Relaxed structures: CdBr2

A second layer was laid on a sheet of CdBr2, in different stackings. The atoms and the in-plane lattice relaxed, and the threefold axis kept the layers from sliding.

A sheet of CdBr2, relaxed in rev-vdW-DF2 (Quantum ESPRESSO):
3
Lattice="4.0008 0 0 -2.0004 3.4648 0 0 0 16.1394" pbc="T T F"
Br 2 1.155 6.486
Cd 0 0 8.07
Br 0 2.31 9.653

A sheet of CdBr2, two layers, parallel, Br over Br, relaxed in rev-vdW-DF2 (Quantum ESPRESSO):
6
Lattice="3.9968 0 0 -1.9984 3.4614 0 0 0 22.9762" pbc="T T F"
Br 0 0 6.399
Cd 0 2.308 7.985
Br 1.998 1.154 9.572
Br 1.998 1.154 13.405
Cd 0 0 14.991
Br 0 2.308 16.577

A sheet of CdBr2, two layers, parallel, Br over Cd, relaxed in rev-vdW-DF2 (Quantum ESPRESSO):
6
Lattice="4.0027 0 0 -2.0014 3.4665 0 0 0 22.2762" pbc="T T F"
Br 0 0 6.381
Cd 0 2.311 7.963
Br 2.001 1.155 9.545
Br 0 2.311 12.731
Cd 2.001 1.155 14.313
Br 0 0 15.896

A sheet of CdBr2, two layers, parallel, Br over a deeper Br, relaxed in rev-vdW-DF2 (Quantum ESPRESSO):
6
Lattice="4.0038 0 0 -2.0019 3.4674 0 0 0 22.2762" pbc="T T F"
Br 0 0 6.398
Cd 0 2.312 7.98
Br 2.002 1.156 9.561
Br 0 0 12.715
Cd 0 2.312 14.296
Br 2.002 1.156 15.878

A sheet of CdBr2, two layers, turned 180°, Br over Br, relaxed in rev-vdW-DF2 (Quantum ESPRESSO):
6
Lattice="3.997 0 0 -1.9985 3.4615 0 0 0 22.9762" pbc="T T F"
Br 0 0 6.397
Cd 0 2.308 7.983
Br 1.999 1.154 9.569
Br 1.999 1.154 13.407
Cd 0 2.308 14.993
Br 0 0 16.579
